Computed properties of AlIn3S6 (Cm)

AlIn3S6 was modelled from In2S3 (I41md) by replacing 25% of the In by Al in an ordered pattern.

Method
Our DFT code relaxed the cell in HSE06, with our DFT code's soft PAW datasets, plane waves to 420 eV, Gaussian smearing of 0.02 eV, and energies, forces and stresses corrected to twice the k-points along each axis by r2SCAN's change. A copy was also relaxed with r2SCAN (our DFT code) and the machine-learned potential PET-OMat-S+D3(BJ).

Computing times, on virtual CPUs of a shared AMD EPYC server
Method | k-points | One run
HSE06 (our DFT code) | 3×3×3 | 98 s on 1 CPU
r2SCAN (our DFT code) | 5×5×5 | 2 min on 1 CPU
mBJ (VASP) | 5×5×5 | not given
TASK (VASP) | 5×5×5 | not given
PET-OMat-S+D3(BJ) | n/a | under 1 s on 1 CPU
One run is the wall time to compute the 10-atom cell from scratch, at fixed geometry with those k-points, plus any analysis of its bands, orbitals and charges, which differs between methods. Semilocal runs correct the energies, forces and stresses of HSE06 (our DFT code) for a coarse k-mesh, and a single run's time leaves them out.

The formation energy's elemental references include the S8 molecule.

Properties
Property | HSE06 | r2SCAN | PET-OMat-S+D3(BJ)
Band gap (eV) | 2.91 | 2.32 | n/a
Formation energy (eV/atom) | −0.787 | −0.852 | −0.718
Volume per atom (Å³) | 29.28 | 28.98 | 28.00
Bulk modulus (GPa) | n/a | n/a | 22

In HSE06 the gap is direct.

Stability
At 0 K, HSE06 finds no imaginary vibration at the zone centre.

Structure
data_AlIn3S6
_symmetry_space_group_name_H-M 'Cm'
_symmetry_Int_Tables_number 8
_cell_length_a 12.986
_cell_length_b 7.306
_cell_length_c 7.051
_cell_angle_alpha 90
_cell_angle_beta 118.89
_cell_angle_gamma 90
loop_
_atom_site_label
_atom_site_fract_x
_atom_site_fract_y
_atom_site_fract_z
S1 0.3799 0 0.3816
S2 0.1127 0 0.5717
S3 0.7995 0 0.0564
S4 0.0355 0.2387 0.0441
S5 0.7801 0 0.545
Al1 0.9979 0 0.2162
In1 0.2529 0.2618 0.2651
In2 0.9981 0 0.7557